Relaxed structures: TaWS2Te2

In TaWS2Te2, one Te atom in 8 was replaced by P, Sb or Bi. All runs used one cell of 24 atoms, in which the atoms and the lattice relaxed.

TaWS2Te2 (P-6m2), relaxed in r2SCAN+D3(BJ) (our DFT code):
{"group": "P-6m2", "cell": {"a": 3.409, "c": 13.195}, "sites": [["S", "2h", "1/3", "2/3", 0.1155], ["Ta", "1a", 0, 0, 0], ["Te", "2g", 0, 0, 0.3593], ["W", "1d", "1/3", "2/3", 0.5]]}

TaWS2Te2 (P-6m2), relaxed in rVV10 (our DFT code):
{"group": "P-6m2", "cell": {"a": 3.459, "c": 13.296}, "sites": [["S", "2h", "1/3", "2/3", 0.1162], ["Ta", "1a", 0, 0, 0], ["Te", "2g", 0, 0, 0.3573], ["W", "1d", "1/3", "2/3", 0.5]]}

TaWS2Te2 (P-6m2), relaxed in vdW-DF2 (VASP):
{"group": "P-6m2", "cell": {"a": 3.554, "c": 13.814}, "sites": [["S", "2i", "2/3", "1/3", 0.1119], ["Ta", "1a", 0, 0, 0], ["Te", "2g", 0, 0, 0.3626], ["W", "1f", "2/3", "1/3", 0.5]]}

TaWS2Te2 (P-6m2), relaxed in HSE06+D3(BJ) (our DFT code):
{"group": "P-6m2", "cell": {"a": 3.336, "c": 12.677}, "sites": [["S", "2h", "1/3", "2/3", 0.1209], ["Ta", "1a", 0, 0, 0], ["Te", "2g", 0, 0, 0.3526], ["W", "1d", "1/3", "2/3", 0.5]]}

P substituting for Te in TaWS2Te2 (P-6m2), 1 in 8, relaxed in r2SCAN+D3(BJ) (our DFT code):
{"group": "P3m1", "cell": {"a": 6.8, "c": 13.068}, "sites": [["P", "1a", 0, 0, 0.3771], ["S", "1c", "2/3", "1/3", 0.1156], ["S", "1c", "2/3", "1/3", 0.8873], ["S", "3d", 0.1649, 0.3299, 0.1191], ["S", "3d", 0.1657, 0.3314, 0.8839], ["Ta", "1a", 0, 0, 0.0009], ["Ta", "3d", 0.0097, 0.5048, 0.0016], ["Te", "1a", 0, 0, 0.6504], ["Te", "3d", 0.0011, 0.5006, 0.6354], ["Te", "3d", 0.0034, 0.5017, 0.3558], ["W", "1c", "2/3", "1/3", 0.496], ["W", "3d", 0.1534, 0.3068, 0.4951]]}

P substituting for Te in TaWS2Te2 (P-6m2), 1 in 8, relaxed in rVV10 (our DFT code):
{"group": "P3m1", "cell": {"a": 6.898, "c": 13.174}, "sites": [["P", "1a", 0, 0, 0.3769], ["S", "1c", "2/3", "1/3", 0.1166], ["S", "1c", "2/3", "1/3", 0.886], ["S", "3d", 0.1653, 0.3306, 0.1196], ["S", "3d", 0.166, 0.332, 0.8833], ["Ta", "1a", 0, 0, 0.0009], ["Ta", "3d", 0.0075, 0.5037, 0.0015], ["Te", "1a", 0, 0, 0.6519], ["Te", "3d", 0.0009, 0.5005, 0.6373], ["Te", "3d", 0.0031, 0.5016, 0.3539], ["W", "1c", "2/3", "1/3", 0.496], ["W", "3d", 0.1539, 0.3078, 0.495]]}

P substituting for Te in TaWS2Te2 (P-6m2), 1 in 8, relaxed in vdW-DF2 (VASP):
{"group": "P3m1", "cell": {"a": 7.079, "c": 13.712}, "sites": [["P", "1a", 0, 0, 0.3841], ["S", "1c", "2/3", "1/3", 0.1121], ["S", "1c", "2/3", "1/3", 0.8905], ["S", "3d", 0.1652, 0.3303, 0.1152], ["S", "3d", 0.1657, 0.3313, 0.8877], ["Ta", "1a", 0, 0, 0.0011], ["Ta", "3d", 0.0095, 0.5047, 0.0015], ["Te", "1a", 0, 0, 0.647], ["Te", "3d", 0.0008, 0.5004, 0.6319], ["Te", "3d", 0.0029, 0.5014, 0.3587], ["W", "1c", "2/3", "1/3", 0.4957], ["W", "3d", 0.1536, 0.3073, 0.4949]]}

P substituting for Te in TaWS2Te2 (P-6m2), 1 in 8, relaxed in HSE06+D3(BJ) (our DFT code):
{"group": "P3m1", "cell": {"a": 6.678, "c": 12.526}, "sites": [["P", "1a", 0, 0, 0.3684], ["S", "1c", "2/3", "1/3", 0.1206], ["S", "1c", "2/3", "1/3", 0.8823], ["S", "3d", 0.1643, 0.3287, 0.1247], ["S", "3d", 0.1657, 0.3313, 0.8784], ["Ta", "1a", 0, 0, 0.0007], ["Ta", "3d", 0.0104, 0.5052, 0.0017], ["Te", "1a", 0, 0, 0.6569], ["Te", "3d", 0.0015, 0.5007, 0.6414], ["Te", "3d", 0.0035, 0.5018, 0.3504], ["W", "1c", "2/3", "1/3", 0.4965], ["W", "3d", 0.1527, 0.3054, 0.495]]}

Sb substituting for Te in TaWS2Te2 (P-6m2), 1 in 8, relaxed in r2SCAN+D3(BJ) (our DFT code):
{"group": "P3m1", "cell": {"a": 6.79, "c": 13.214}, "sites": [["S", "1c", "2/3", "1/3", 0.1185], ["S", "1c", "2/3", "1/3", 0.8804], ["S", "3d", 0.168, 0.3359, 0.885], ["S", "3d", 0.168, 0.3361, 0.1139], ["Sb", "1a", 0, 0, 0.3436], ["Ta", "1a", 0, 0, 0.9996], ["Ta", "3d", 0.5053, 0.0106, 0.9995], ["Te", "1a", 0, 0, 0.6517], ["Te", "3d", 0.0005, 0.5003, 0.3622], ["Te", "3d", 0.0028, 0.5014, 0.6395], ["W", "1c", "2/3", "1/3", 0.5009], ["W", "3d", 0.1559, 0.3118, 0.5017]]}

Sb substituting for Te in TaWS2Te2 (P-6m2), 1 in 8, relaxed in rVV10 (our DFT code):
{"group": "P3m1", "cell": {"a": 6.887, "c": 13.334}, "sites": [["S", "1c", "2/3", "1/3", 0.1183], ["S", "1c", "2/3", "1/3", 0.8806], ["S", "3d", 0.1677, 0.3354, 0.1147], ["S", "3d", 0.1678, 0.3355, 0.8841], ["Sb", "1a", 0, 0, 0.3403], ["Ta", "1a", 0, 0, 0.9994], ["Ta", "3d", 0.5042, 0.0083, 0.9995], ["Te", "1a", 0, 0, 0.6542], ["Te", "3d", 0.0004, 0.5002, 0.3606], ["Te", "3d", 0.0029, 0.5015, 0.6413], ["W", "1c", "2/3", "1/3", 0.5008], ["W", "3d", 0.1554, 0.3108, 0.5019]]}

Sb substituting for Te in TaWS2Te2 (P-6m2), 1 in 8, relaxed in vdW-DF2 (VASP):
{"group": "P3m1", "cell": {"a": 7.078, "c": 13.864}, "sites": [["S", "1c", "2/3", "1/3", 0.1098], ["S", "1c", "2/3", "1/3", 0.8892], ["S", "3d", 0.166, 0.3319, 0.8872], ["S", "3d", 0.166, 0.3319, 0.1117], ["Sb", "1a", 0, 0, 0.3457], ["Ta", "1a", 0, 0, 0.9995], ["Ta", "3d", 0.0065, 0.5032, 0.9995], ["Te", "1a", 0, 0, 0.6504], ["Te", "3d", 0.0012, 0.5006, 0.3664], ["Te", "3d", 0.0026, 0.5013, 0.6352], ["W", "1c", "2/3", "1/3", 0.5009], ["W", "3d", 0.1529, 0.3057, 0.5016]]}

Sb substituting for Te in TaWS2Te2 (P-6m2), 1 in 8, relaxed in HSE06+D3(BJ) (our DFT code):
{"group": "P3m1", "cell": {"a": 6.658, "c": 12.702}, "sites": [["S", "1c", "2/3", "1/3", 0.1245], ["S", "1c", "2/3", "1/3", 0.8744], ["S", "3d", 0.1683, 0.3365, 0.1187], ["S", "3d", 0.1684, 0.3367, 0.8801], ["Sb", "1a", 0, 0, 0.3369], ["Ta", "1a", 0, 0, 0.9994], ["Ta", "3d", 0.5061, 0.0122, 0.9995], ["Te", "1a", 0, 0, 0.6569], ["Te", "3d", 0.003, 0.5015, 0.6459], ["Te", "3d", 0.5001, 0.0002, 0.356], ["W", "1c", "2/3", "1/3", 0.5009], ["W", "3d", 0.1571, 0.3143, 0.5019]]}

Bi substituting for Te in TaWS2Te2 (P-6m2), 1 in 8, relaxed in r2SCAN+D3(BJ) (our DFT code):
{"group": "P3m1", "cell": {"a": 6.788, "c": 13.222}, "sites": [["Bi", "1a", 0, 0, 0.3316], ["S", "1c", "2/3", "1/3", 0.1187], ["S", "1c", "2/3", "1/3", 0.8805], ["S", "3d", 0.1679, 0.3359, 0.1138], ["S", "3d", 0.1681, 0.3361, 0.8851], ["Ta", "1a", 0, 0, 0.9991], ["Ta", "3d", 0.5056, 0.0111, 0.9995], ["Te", "1a", 0, 0, 0.6527], ["Te", "3d", 0.0038, 0.5019, 0.6404], ["Te", "3d", 0.5003, 0.0006, 0.3634], ["W", "1c", "2/3", "1/3", 0.502], ["W", "3d", 0.1557, 0.3114, 0.503]]}

Bi substituting for Te in TaWS2Te2 (P-6m2), 1 in 8, relaxed in rVV10 (our DFT code):
{"group": "P3m1", "cell": {"a": 6.886, "c": 13.342}, "sites": [["Bi", "1a", 0, 0, 0.3277], ["S", "1c", "2/3", "1/3", 0.1182], ["S", "1c", "2/3", "1/3", 0.8811], ["S", "3d", 0.1676, 0.3351, 0.1147], ["S", "3d", 0.1677, 0.3355, 0.8842], ["Ta", "1a", 0, 0, 0.9989], ["Ta", "3d", 0.5037, 0.0075, 0.9995], ["Te", "1a", 0, 0, 0.6555], ["Te", "3d", 0.0038, 0.5019, 0.642], ["Te", "3d", 0.5002, 0.0004, 0.362], ["W", "1c", "2/3", "1/3", 0.5019], ["W", "3d", 0.1548, 0.3096, 0.5032]]}

Bi substituting for Te in TaWS2Te2 (P-6m2), 1 in 8, relaxed in vdW-DF2 (VASP):
{"group": "P3m1", "cell": {"a": 7.076, "c": 13.872}, "sites": [["Bi", "1a", 0, 0, 0.334], ["S", "1c", "2/3", "1/3", 0.114], ["S", "1c", "2/3", "1/3", 0.8847], ["S", "3d", 0.1678, 0.3357, 0.11], ["S", "3d", 0.1679, 0.3358, 0.8885], ["Ta", "1a", 0, 0, 0.9989], ["Ta", "3d", 0.5051, 0.0101, 0.9993], ["Te", "1a", 0, 0, 0.6518], ["Te", "3d", 0.0002, 0.5001, 0.3678], ["Te", "3d", 0.0035, 0.5018, 0.6362], ["W", "1c", "2/3", "1/3", 0.5021], ["W", "3d", 0.1527, 0.3054, 0.5031]]}

Bi substituting for Te in TaWS2Te2 (P-6m2), 1 in 8, relaxed in HSE06+D3(BJ) (our DFT code):
{"group": "P3m1", "cell": {"a": 6.651, "c": 12.702}, "sites": [["Bi", "1a", 0, 0, 0.3249], ["S", "1c", "2/3", "1/3", 0.1247], ["S", "1c", "2/3", "1/3", 0.8742], ["S", "3d", 0.1683, 0.3366, 0.1186], ["S", "3d", 0.1684, 0.3369, 0.8799], ["Ta", "1a", 0, 0, 0.9987], ["Ta", "3d", 0.5063, 0.0127, 0.9993], ["Te", "1a", 0, 0, 0.6576], ["Te", "3d", 0.0037, 0.5018, 0.6476], ["Te", "3d", 0.5005, 0.0011, 0.3569], ["W", "1c", "2/3", "1/3", 0.5021], ["W", "3d", 0.1578, 0.3155, 0.5036]]}
